Crystal record: SrPtZn2 (R3m)

SrPtZn2 was built from SrIrZn2 (R3m) by replacing Ir by Pt.

The geometry is from r2SCAN (our DFT code, 500 eV cutoff) under symmetry constraints. Values from PBEsol (our DFT code) follow a separate relaxation.

Computing times, on virtual CPUs of a shared AMD EPYC server
Method | k-points | One run
r2SCAN (our DFT code) | 10×10×10 | 63 s on 1 CPU
PBEsol (our DFT code) | 10×10×10 | 50 s on 1 CPU
TM (VASP) | 10×10×10 | not given
r2SCAN+SOC (our DFT code) | 10×10×10 | 2.8 min on 1 CPU
HSE06 (our DFT code) | 8×8×8 | 1.7 min on 4 CPUs
One run is the wall time to compute the 4-atom cell from scratch, at fixed geometry with those k-points, plus any analysis of its bands, orbitals and charges, which differs between methods.

The plasma energy is the unscreened one, from the bands' slopes on the Fermi surface, which was sampled on a fine grid of its own, and not on the k-mesh. It is not the plasmon's energy, which is shifted by transitions between bands. Among metals that have been measured, Drude fits to optical data mostly come within 10% of such values for simple and noble metals. They are up to about 40% lower for transition metals and their compounds, and lower still for strongly correlated ones. The mean over directions is a root mean square, and can be far from the value in any one direction: here the values in the basal plane and along c differ by a factor of up to 1.9. Spin-orbit coupling can matter with Pt: in tests on metals with 5d elements, it lowered the plasma energy by 5% typically and 17% at most. The resistivity is only the part that phonons cause in a perfect, ordered crystal, by the Boltzmann equation with harmonic phonons and no thermal expansion. In tests, half of 74 compounds measured 1.1 to 2 times r2SCAN's value, or 1.2 to 2.1 times PBEsol's, in part from their defects. A quarter measured more, carbides often several times as much, and a few about a third less than was computed. Spin-orbit coupling is left out, and can matter with Pt: in tests with Ta, W, Re, Ir and Pt, leaving it out put the resistivity 4 to 36% low. The mean over directions is the inverse of the mean conductivity, and is near a polycrystal's value.

data_SrPtZn2
_symmetry_space_group_name_H-M 'R3m'
_symmetry_Int_Tables_number 160
_cell_length_a 4.401
_cell_length_b 4.401
_cell_length_c 16.085
_cell_angle_alpha 90
_cell_angle_beta 90
_cell_angle_gamma 120
loop_
_atom_site_label
_atom_site_fract_x
_atom_site_fract_y
_atom_site_fract_z
Zn1 0 0 0.5201
Zn2 0 0 0.812
Sr1 0 0 0.0007
Pt1 0 0 0.1926

Property | r2SCAN | PBEsol
Formation energy (eV/atom) | −0.617 | −0.523
Volume per atom (Å³) | 22.48 | 21.95
Resistivity from phonons at 300 K (mean over directions), in μΩ cm | 21.0 | 20.5
Drude plasma energy (mean over directions), in eV | 5.33 | 5.32

It has no band gap in r2SCAN. It has none in HSE06 either.

At 0 K, r2SCAN finds no imaginary vibration in a supercell of 256 atoms.